Relaxed structures: Ga4BAs3Sb2

One point defect at a time was put into Ga4BAs3Sb2: Ga vacancy (site 2 of 4); Sb-on-As antisite (site 1 of 3); Sb interstitial. The perfect cell has 30 atoms. Its lattice was held, and the atoms relaxed.

A neutral Ga vacancy (site 2 of 4) in Ga4BAs3Sb2 (Cm), 30-atom cell, relaxed in r2SCAN:
29
Lattice="-6.6595 -6.0065 -0.0255 -6.6595 6.0065 -0.0255 4.8104 0 -8.5623" pbc="T T T"
As 0.605 2.002 -8.1
As 0.665 -2.169 -7.967
As -5.995 0.167 -7.993
Ga -5.437 -1.949 -6.902
Ga 1.223 -0.053 -6.876
As -2.989 -2.005 -6.615
As 3.67 0.003 -6.589
As -3.231 2.002 -6.625
Ga -2.436 -4.004 -5.299
Ga -2.541 0.045 -5.336
Ga -2.541 3.959 -5.336
Sb -6.537 2.002 -4.619
Sb -6.65 -2.01 -4.513
Sb 0.009 0.008 -4.488
B -6.173 -4.004 -3.314
B -6.19 0.016 -3.321
B -6.19 3.988 -3.321
Sb -3.868 -4.004 -3.056
Sb -3.905 -0.019 -3.063
Sb -3.905 4.023 -3.063
Ga -9.664 0.001 -1.557
Ga -2.966 2.002 -1.636
As -7.144 -4.004 -1.462
Ga -3.005 -2.003 -1.532
As -7.181 0.021 -1.48
As -7.181 3.984 -1.48
Ga -13.143 -0.017 -0.17
Ga -6.483 -1.985 -0.145
Ga -6.625 2.002 -0.084

A neutral Ga vacancy (site 2 of 4) in Ga4BAs3Sb2 (Cm), 30-atom cell, relaxed in PBEsol:
29
Lattice="-6.6384 -5.9863 -0.0266 -6.6384 5.9863 -0.0266 4.7936 0 -8.537" pbc="T T T"
As 0.59 1.995 -8.068
As 0.688 -2.242 -7.887
As -5.95 0.247 -7.914
Ga -5.424 -1.925 -6.891
Ga 1.215 -0.07 -6.864
As -2.973 -2.002 -6.601
As 3.665 0.006 -6.574
As -3.311 1.995 -6.629
Ga -2.41 -3.991 -5.274
Ga -2.538 0.057 -5.334
Ga -2.538 3.934 -5.334
Sb -6.472 1.995 -4.639
Sb -6.629 -2.006 -4.499
Sb 0.01 0.01 -4.473
B -6.153 -3.991 -3.312
B -6.18 0.016 -3.329
B -6.18 3.975 -3.329
Sb -3.905 -0.032 -3.062
Sb -3.905 4.023 -3.062
Sb -3.862 -3.991 -3.046
Ga -2.965 1.995 -1.636
As -7.119 -3.991 -1.467
Ga -2.999 -1.994 -1.5
Ga -9.638 -0.002 -1.527
As -7.153 0.017 -1.488
As -7.153 3.974 -1.488
Ga -13.078 -0.015 -0.176
Ga -6.44 -1.98 -0.149
Ga -6.625 1.995 -0.081

A neutral Sb-on-As antisite (site 1 of 3) in Ga4BAs3Sb2 (Cm), 30-atom cell, relaxed in r2SCAN:
30
Lattice="-6.6595 -6.0065 -0.0255 -6.6595 6.0065 -0.0255 4.8104 0 -8.5623" pbc="T T T"
As 0.591 -1.993 -8.095
As -6.068 -0.009 -8.121
As 0.657 2.002 -8.123
Ga -5.432 -2.006 -6.851
Ga 1.227 0.004 -6.825
Ga -5.557 2.002 -6.848
As -3.003 -2.028 -6.603
As 3.656 0.026 -6.577
Sb -2.99 2.002 -6.59
Ga -2.519 -4.004 -5.268
Ga -2.481 -0.114 -5.199
Ga -2.481 4.118 -5.199
Sb -6.633 -1.992 -4.488
Sb 0.027 -0.01 -4.463
Sb -6.677 2.002 -4.473
B -6.172 -4.004 -3.307
B -6.157 -0.009 -3.317
B -6.157 4.013 -3.317
Sb -3.896 -4.004 -3.041
Sb -3.882 -0.011 -3.002
Sb -3.882 4.015 -3.002
Ga -9.651 0.018 -1.67
Ga -2.943 2.002 -1.674
Ga -2.992 -2.02 -1.644
As -7.155 -4.004 -1.472
As -7.173 -0.002 -1.499
As -7.173 4.006 -1.499
Ga -6.5 2.002 -0.259
Ga -6.582 -1.987 -0.164
Ga -6.582 5.991 -0.164

A neutral Sb-on-As antisite (site 1 of 3) in Ga4BAs3Sb2 (Cm), 30-atom cell, relaxed in PBEsol:
30
Lattice="-6.6384 -5.9863 -0.0266 -6.6384 5.9863 -0.0266 4.7936 0 -8.537" pbc="T T T"
As 0.59 -1.986 -8.067
As -6.049 -0.009 -8.094
As 0.656 1.995 -8.097
Ga -5.418 -2 -6.823
Ga 1.221 0.004 -6.796
Ga -5.543 1.995 -6.818
As -2.991 -2.021 -6.589
As 3.647 0.026 -6.562
Sb -2.978 1.995 -6.575
Ga -2.508 -3.991 -5.253
Ga -2.473 -0.114 -5.181
Ga -2.473 4.105 -5.181
Sb -6.61 -1.987 -4.466
Sb 0.028 -0.008 -4.44
Sb -6.654 1.995 -4.447
B -6.156 -3.991 -3.305
B -6.14 -0.008 -3.313
B -6.14 3.999 -3.313
Sb -3.894 -3.991 -3.038
Sb -3.881 -0.012 -2.993
Sb -3.881 4.003 -2.993
Ga -9.62 0.021 -1.667
Ga -2.932 1.995 -1.672
Ga -2.982 -2.016 -1.64
As -7.129 -3.991 -1.478
As -7.15 -0.002 -1.505
As -7.15 3.993 -1.505
Ga -6.476 1.995 -0.268
Ga -6.559 -1.979 -0.173
Ga -6.559 5.97 -0.173

A neutral Sb interstitial in Ga4BAs3Sb2 (Cm), 30-atom cell, relaxed in r2SCAN:
31
Lattice="-6.6595 -6.0065 -0.0255 -6.6595 6.0065 -0.0255 4.8104 0 -8.5623" pbc="T T T"
As -6.041 0.095 -8.279
As 0.619 2.048 -8.252
As 0.607 -1.932 -8.15
Ga -5.37 -1.931 -7.069
Ga 1.151 0.083 -6.872
Ga -5.509 2.059 -6.898
As -2.983 -1.933 -6.685
As 3.557 0.108 -6.613
As -3.104 2.033 -6.639
Ga -2.505 -3.902 -5.313
Ga -2.505 0.037 -5.313
Ga -2.7 4.073 -5.326
Sb -6.878 -0.581 -5.052
Sb -0.221 2.722 -5.026
Sb 0.032 -0.171 -4.419
Sb -6.628 2.313 -4.444
B -6.118 -4.27 -3.222
B -6.117 0.405 -3.222
B -6.104 4.074 -3.18
Sb -3.89 -3.939 -3.103
Sb -3.889 0.075 -3.103
Sb -3.829 4.074 -2.984
Ga -9.562 0.134 -1.776
Ga -3.021 -1.932 -1.711
Ga -2.902 2.009 -1.75
As -7.139 -3.988 -1.47
As -7.139 0.123 -1.47
As -7.213 4.074 -1.438
Ga -6.55 -1.932 -0.248
Ga -6.607 -5.954 -0.138
Ga -6.606 2.089 -0.138

A neutral Sb interstitial in Ga4BAs3Sb2 (Cm), 30-atom cell, relaxed in PBEsol:
31
Lattice="-6.6384 -5.9863 -0.0266 -6.6384 5.9863 -0.0266 4.7936 0 -8.537" pbc="T T T"
As -6.017 0.095 -8.252
As 0.621 2.039 -8.225
As 0.608 -1.926 -8.115
Ga -5.335 -1.926 -7.042
Ga -5.503 2.046 -6.858
Ga 1.136 0.088 -6.831
As -2.95 -1.926 -6.673
As 3.545 0.112 -6.588
As -3.094 2.023 -6.615
Ga -2.48 -3.888 -5.295
Ga -2.48 0.037 -5.295
Ga -2.716 4.06 -5.294
Sb -6.883 -0.557 -5.085
Sb -0.246 2.692 -5.058
Sb 0.039 -0.181 -4.385
Sb -6.6 2.316 -4.411
B -6.108 -4.246 -3.236
B -6.107 0.394 -3.236
Sb -3.894 -3.915 -3.11
Sb -3.894 0.063 -3.11
B -6.076 4.06 -3.141
Sb -3.821 4.06 -2.947
Ga -9.527 0.154 -1.777
Ga -3.015 -1.926 -1.704
Ga -2.889 1.981 -1.75
As -7.112 -3.974 -1.482
As -7.112 0.123 -1.483
As -7.197 4.06 -1.425
Ga -6.52 -1.926 -0.265
Ga -6.581 -5.93 -0.135
Ga -6.582 2.078 -0.135
